Relaxed structures: Pt5Ag3

In Pt5Ag3, one Pt atom in 20 (site 1 of 3) was replaced by Al or Fe. All runs used one cell of 32 atoms, in which the atoms and the lattice relaxed.

Pt5Ag3 (Cm), relaxed in HSE06:
{"group": "Cm", "cell": {"a": 5.681, "b": 16.078, "c": 2.776, "beta": 90.02}, "sites": [["Ag", "2a", 0.0187, 0.5, 0.0003], ["Ag", "4b", 0.2716, 0.1228, 0.4999], ["Pt", "2a", 0.4978, 0.5, 0.9998], ["Pt", "4b", 0.0326, 0.2532, 0.9999], ["Pt", "4b", 0.2821, 0.3701, 0.5001]]}

Al substituting for Pt (site 1 of 3) in Pt5Ag3 (Cm), 1 in 20, relaxed in r2SCAN:
32
Lattice="-5.5527 0 -5.6701 -5.5549 0 5.6722 2.7764 8.0428 2.835" pbc="T T T"
Pt -5.554 0 -5.664
Ag -4.157 1.975 -4.127
Ag -5.553 0 -2.766
Ag -8.331 0 -2.702
Ag -2.773 0 -2.709
Pt -5.556 3.973 -2.661
Pt -2.772 3.991 -2.666
Ag -4.177 6.068 -1.291
Ag -1.38 6.068 -1.292
Pt -6.907 2.059 -1.226
Pt -4.196 2.065 -1.226
Pt -1.403 2.081 -1.234
Al -5.553 0 -0.159
Pt -8.248 0 0.038
Pt -2.861 0 0.026
Pt -8.328 4.062 0.175
Pt -5.56 4.057 0.177
Pt -2.78 4.07 0.174
Pt 0.004 4.051 0.169
Ag -1.4 1.975 1.544
Ag -6.933 1.973 1.562
Ag -4.175 1.972 1.559
Pt -6.928 5.969 1.598
Pt -4.131 5.983 1.609
Pt -1.419 5.978 1.609
Pt 1.374 5.962 1.601
Ag -5.552 0 2.954
Pt -5.552 3.981 3.01
Pt -2.784 3.986 3.012
Pt -4.152 2.074 4.433
Ag -4.157 6.07 4.397
Ag -1.398 6.07 4.394

Al substituting for Pt (site 1 of 3) in Pt5Ag3 (Cm), 1 in 20, relaxed in PBEsol:
32
Lattice="-5.5225 0 -5.6148 -5.5276 0 5.6198 2.7612 7.9711 2.8074" pbc="T T T"
Pt -5.523 0 -5.592
Ag -4.136 1.959 -4.083
Ag -8.285 0 -2.674
Ag -5.523 0 -2.711
Ag -2.76 0 -2.682
Pt -5.526 3.946 -2.643
Pt -2.758 3.962 -2.648
Ag -4.152 6.012 -1.274
Ag -1.375 6.012 -1.276
Pt -6.878 2.041 -1.218
Pt -4.168 2.045 -1.221
Pt -1.392 2.055 -1.23
Al -5.524 0 -0.1
Pt -8.224 0 0.049
Pt -2.828 0 0.036
Pt -8.286 4.02 0.168
Pt -5.53 4.014 0.168
Pt -2.765 4.025 0.165
Pt 0.003 4.009 0.16
Ag -6.899 1.958 1.546
Ag -4.153 1.957 1.542
Ag -1.391 1.959 1.533
Pt -6.896 5.921 1.578
Pt -4.117 5.93 1.589
Pt -1.406 5.926 1.587
Pt 1.369 5.916 1.577
Ag -5.525 0 2.928
Pt -5.525 3.951 2.976
Pt -2.769 3.957 2.975
Ag -1.392 6.014 4.35
Pt -4.134 2.05 4.385
Ag -4.137 6.013 4.354

Al substituting for Pt (site 1 of 3) in Pt5Ag3 (Cm), 1 in 20, relaxed in HSE06:
32
Lattice="-5.5433 0 -5.6774 -5.5385 0 5.6727 2.7716 8.0511 2.8387" pbc="T T T"
Ag -4.148 1.984 -4.137
Ag -5.542 0 -2.786
Ag -8.313 0 -2.714
Ag -2.768 0 -2.717
Pt -5.545 3.968 -2.651
Pt -2.762 3.997 -2.665
Ag -4.168 6.066 -1.298
Ag -1.377 6.067 -1.298
Pt -6.883 2.058 -1.232
Pt -4.19 2.068 -1.227
Pt -1.407 2.083 -1.228
Al -5.539 0 -0.194
Pt -8.217 0 0.02
Pt -2.866 0 0.008
Pt -0.002 0 0
Pt -8.308 4.068 0.177
Pt -5.553 4.066 0.187
Pt -2.774 4.083 0.188
Pt 0.009 4.054 0.173
Ag -1.397 1.985 1.54
Ag -6.918 1.983 1.558
Ag -4.163 1.983 1.556
Pt -6.908 5.98 1.599
Pt -4.112 5.994 1.607
Pt -1.418 5.983 1.612
Pt 1.364 5.968 1.611
Ag -5.538 0 2.96
Pt -5.537 3.983 3.015
Pt -2.781 3.985 3.025
Pt -4.137 2.071 4.438
Ag -4.146 6.068 4.397
Ag -1.392 6.068 4.395

Fe substituting for Pt (site 1 of 3) in Pt5Ag3 (Cm), 1 in 20, spin-polarized, relaxed in r2SCAN:
32
Lattice="-5.5593 0 -5.67 -5.5605 0 5.6711 2.7796 8.0239 2.835" pbc="T T T"
Pt -5.561 0 -5.662
Ag -4.164 1.971 -4.126
Ag -8.34 0 -2.717
Ag -5.556 0 -2.741
Ag -2.777 0 -2.722
Pt -5.564 3.964 -2.655
Pt -2.776 3.978 -2.665
Ag -4.178 6.056 -1.29
Ag -1.385 6.053 -1.291
Pt -6.915 2.044 -1.223
Pt -4.199 2.055 -1.22
Pt -1.403 2.079 -1.236
Fe -5.564 0 -0.107
Pt -8.282 0 0.021
Pt -2.843 0 0.008
Pt -5.564 4.05 0.178
Pt 0.004 4.046 0.17
Pt -8.335 4.052 0.17
Pt -2.784 4.06 0.18
Ag -1.398 1.968 1.545
Ag -6.941 1.962 1.553
Ag -4.178 1.96 1.551
Pt 1.377 5.945 1.599
Pt -6.937 5.955 1.593
Pt -4.136 5.98 1.612
Pt -1.419 5.969 1.615
Ag -5.56 0 2.95
Pt -5.555 3.972 3.005
Pt -2.785 3.974 3.013
Pt -4.158 2.068 4.428
Ag -4.161 6.062 4.388
Ag -1.399 6.064 4.386

Fe substituting for Pt (site 1 of 3) in Pt5Ag3 (Cm), 1 in 20, spin-polarized, relaxed in PBEsol:
32
Lattice="-5.5253 0 -5.6168 -5.5289 0 5.6204 2.7626 7.941 2.8084" pbc="T T T"
Pt -5.526 0 -5.592
Ag -4.14 1.952 -4.084
Ag -8.29 0 -2.686
Ag -5.523 0 -2.693
Ag -2.76 0 -2.692
Pt -5.531 3.931 -2.638
Pt -2.761 3.941 -2.646
Ag -4.151 5.992 -1.274
Ag -1.377 5.989 -1.275
Pt -6.879 2.018 -1.215
Pt -4.17 2.026 -1.215
Pt -1.391 2.049 -1.233
Fe -5.531 0 -0.07
Pt -8.241 0 0.037
Pt -2.817 0 0.025
Pt -8.286 4.004 0.163
Pt -5.529 4.005 0.169
Pt -2.768 4.01 0.17
Pt 0.002 4 0.162
Ag -6.898 1.942 1.537
Ag -4.156 1.94 1.534
Ag -1.389 1.949 1.534
Pt -6.9 5.9 1.575
Pt -4.116 5.923 1.593
Pt -1.408 5.915 1.593
Pt 1.371 5.892 1.575
Ag -5.528 0 2.925
Pt -5.523 3.937 2.972
Pt -2.767 3.936 2.977
Ag -4.136 5.999 4.345
Ag -1.394 6.001 4.342
Pt -4.137 2.041 4.383

Fe substituting for Pt (site 1 of 3) in Pt5Ag3 (Cm), 1 in 20, spin-polarized, relaxed in HSE06 (doubtful):
32
Lattice="-5.5528 0 -5.6725 -5.5523 0 5.672 2.7764 8.0405 2.8362" pbc="T T T"
Pt -5.553 0 -5.669
Ag -4.159 1.983 -4.133
Ag -5.549 0 -2.76
Ag -8.328 0 -2.707
Ag -2.774 0 -2.717
Pt -5.558 3.972 -2.652
Pt -2.772 3.99 -2.666
Ag -4.173 6.062 -1.295
Ag -1.383 6.058 -1.296
Pt -6.901 2.052 -1.228
Pt -4.194 2.061 -1.219
Pt -1.407 2.089 -1.235
Fe -5.563 0 -0.132
Pt -8.264 0 0.026
Pt -2.842 0 0.007
Pt -8.323 4.063 0.172
Pt -5.559 4.056 0.18
Pt -2.781 4.068 0.184
Pt 0.004 4.051 0.17
Ag -1.397 1.979 1.542
Ag -6.935 1.977 1.554
Ag -4.17 1.972 1.553
Pt -6.923 5.965 1.591
Pt -4.125 5.989 1.608
Pt -1.417 5.98 1.617
Pt 1.369 5.951 1.601
Ag -5.553 0 2.963
Pt -5.547 3.977 3.009
Pt -2.783 3.984 3.017
Pt -4.146 2.075 4.428
Ag -4.158 6.063 4.39
Ag -1.394 6.069 4.389
